Relaxed structures: MoNi3Si5

In MoNi3Si5, every Ni atom was replaced by Co, Pd or Pt. Each began in the structure of MoNi3Si5, and the atoms and the lattice relaxed within its symmetry.

MoNi3Si5 (P3m1), relaxed in PBEsol:
{"group": "P3m1", "cell": {"a": 3.733, "c": 9.938}, "sites": [["Mo", "1a", 0, 0, 0.9101], ["Ni", "1a", 0, 0, 0.6494], ["Ni", "1b", "1/3", "2/3", 0.0269], ["Ni", "1c", "2/3", "1/3", 0.3307], ["Si", "1a", 0, 0, 0.4174], ["Si", "1b", "1/3", "2/3", 0.2525], ["Si", "1b", "1/3", "2/3", 0.7579], ["Si", "1c", "2/3", "1/3", 0.088], ["Si", "1c", "2/3", "1/3", 0.5671]]}

MoNi3Si5 (P3m1), relaxed in r2SCAN+rVV10:
{"group": "P3m1", "cell": {"a": 3.729, "c": 9.942}, "sites": [["Mo", "1a", 0, 0, 0.9104], ["Ni", "1a", 0, 0, 0.6483], ["Ni", "1b", "1/3", "2/3", 0.0277], ["Ni", "1c", "2/3", "1/3", 0.3312], ["Si", "1a", 0, 0, 0.4171], ["Si", "1b", "1/3", "2/3", 0.2528], ["Si", "1b", "1/3", "2/3", 0.7561], ["Si", "1c", "2/3", "1/3", 0.0901], ["Si", "1c", "2/3", "1/3", 0.5662]]}

MoCo3Si5 (P3m1), relaxed in PBEsol:
{"group": "P3m1", "cell": {"a": 3.768, "c": 9.52}, "sites": [["Co", "1a", 0, 0, 0.6663], ["Co", "1b", "1/3", "2/3", 0.0002], ["Co", "1c", "2/3", "1/3", 0.3317], ["Mo", "1a", 0, 0, 0.9175], ["Si", "1a", 0, 0, 0.4222], ["Si", "1b", "1/3", "2/3", 0.2527], ["Si", "1b", "1/3", "2/3", 0.7437], ["Si", "1c", "2/3", "1/3", 0.0921], ["Si", "1c", "2/3", "1/3", 0.5737]]}

MoCo3Si5 (P3m1), relaxed in r2SCAN+rVV10:
{"group": "P3m1", "cell": {"a": 3.766, "c": 9.52}, "sites": [["Co", "1a", 0, 0, 0.6663], ["Co", "1b", "1/3", "2/3", 0.0003], ["Co", "1c", "2/3", "1/3", 0.3321], ["Mo", "1a", 0, 0, 0.9175], ["Si", "1a", 0, 0, 0.4223], ["Si", "1b", "1/3", "2/3", 0.2527], ["Si", "1b", "1/3", "2/3", 0.7422], ["Si", "1c", "2/3", "1/3", 0.0934], ["Si", "1c", "2/3", "1/3", 0.5732]]}

MoPd3Si5 (P3m1), relaxed in PBEsol:
{"group": "P3m1", "cell": {"a": 3.921, "c": 10.78}, "sites": [["Mo", "1a", 0, 0, 0.9016], ["Pd", "1a", 0, 0, 0.6501], ["Pd", "1b", "1/3", "2/3", 0.0266], ["Pd", "1c", "2/3", "1/3", 0.3272], ["Si", "1a", 0, 0, 0.4229], ["Si", "1b", "1/3", "2/3", 0.2449], ["Si", "1b", "1/3", "2/3", 0.7805], ["Si", "1c", "2/3", "1/3", 0.0858], ["Si", "1c", "2/3", "1/3", 0.5604]]}

MoPd3Si5 (P3m1), relaxed in r2SCAN+rVV10:
{"group": "P3m1", "cell": {"a": 3.893, "c": 10.989}, "sites": [["Mo", "1a", 0, 0, 0.9002], ["Pd", "1a", 0, 0, 0.6487], ["Pd", "1b", "1/3", "2/3", 0.0257], ["Pd", "1c", "2/3", "1/3", 0.3267], ["Si", "1a", 0, 0, 0.427], ["Si", "1b", "1/3", "2/3", 0.2401], ["Si", "1b", "1/3", "2/3", 0.7837], ["Si", "1c", "2/3", "1/3", 0.0932], ["Si", "1c", "2/3", "1/3", 0.5547]]}

MoPt3Si5 (P3m1), relaxed in PBEsol:
{"group": "P3m1", "cell": {"a": 3.962, "c": 10.682}, "sites": [["Mo", "1a", 0, 0, 0.9006], ["Pt", "1a", 0, 0, 0.649], ["Pt", "1b", "1/3", "2/3", 0.0263], ["Pt", "1c", "2/3", "1/3", 0.3294], ["Si", "1a", 0, 0, 0.4188], ["Si", "1b", "1/3", "2/3", 0.2479], ["Si", "1b", "1/3", "2/3", 0.7761], ["Si", "1c", "2/3", "1/3", 0.0863], ["Si", "1c", "2/3", "1/3", 0.5655]]}

MoPt3Si5 (P3m1), relaxed in r2SCAN+rVV10:
{"group": "P3m1", "cell": {"a": 3.943, "c": 10.79}, "sites": [["Mo", "1a", 0, 0, 0.8995], ["Pt", "1a", 0, 0, 0.6459], ["Pt", "1b", "1/3", "2/3", 0.0273], ["Pt", "1c", "2/3", "1/3", 0.3296], ["Si", "1a", 0, 0, 0.4195], ["Si", "1b", "1/3", "2/3", 0.2465], ["Si", "1b", "1/3", "2/3", 0.7781], ["Si", "1c", "2/3", "1/3", 0.0906], ["Si", "1c", "2/3", "1/3", 0.5629]]}

MoPd3Si5 (P3m1), held on the lattice of MoNi3Si5, relaxed in r2SCAN:
{"group": "P3m1", "cell": {"a": 3.736, "c": 9.965}, "sites": [["Mo", "1a", 0, 0, 0.9033], ["Pd", "1a", 0, 0, 0.6481], ["Pd", "1b", "1/3", "2/3", 0.0279], ["Pd", "1c", "2/3", "1/3", 0.3288], ["Si", "1a", 0, 0, 0.4189], ["Si", "1b", "1/3", "2/3", 0.2507], ["Si", "1b", "1/3", "2/3", 0.7686], ["Si", "1c", "2/3", "1/3", 0.0896], ["Si", "1c", "2/3", "1/3", 0.5643]]}

MoPd3Si5 (P3m1), held on the lattice of MoNi3Si5, relaxed in PBEsol:
{"group": "P3m1", "cell": {"a": 3.733, "c": 9.938}, "sites": [["Mo", "1a", 0, 0, 0.9034], ["Pd", "1a", 0, 0, 0.6491], ["Pd", "1b", "1/3", "2/3", 0.0275], ["Pd", "1c", "2/3", "1/3", 0.3285], ["Si", "1a", 0, 0, 0.4188], ["Si", "1b", "1/3", "2/3", 0.2509], ["Si", "1b", "1/3", "2/3", 0.7687], ["Si", "1c", "2/3", "1/3", 0.0877], ["Si", "1c", "2/3", "1/3", 0.5654]]}

MoPd3Si5 (P3m1), held on the lattice of MoNi3Si5, relaxed in r2SCAN+rVV10:
{"group": "P3m1", "cell": {"a": 3.73, "c": 9.941}, "sites": [["Mo", "1a", 0, 0, 0.9034], ["Pd", "1a", 0, 0, 0.6481], ["Pd", "1b", "1/3", "2/3", 0.0277], ["Pd", "1c", "2/3", "1/3", 0.3288], ["Si", "1a", 0, 0, 0.4188], ["Si", "1b", "1/3", "2/3", 0.2507], ["Si", "1b", "1/3", "2/3", 0.7683], ["Si", "1c", "2/3", "1/3", 0.0895], ["Si", "1c", "2/3", "1/3", 0.5645]]}
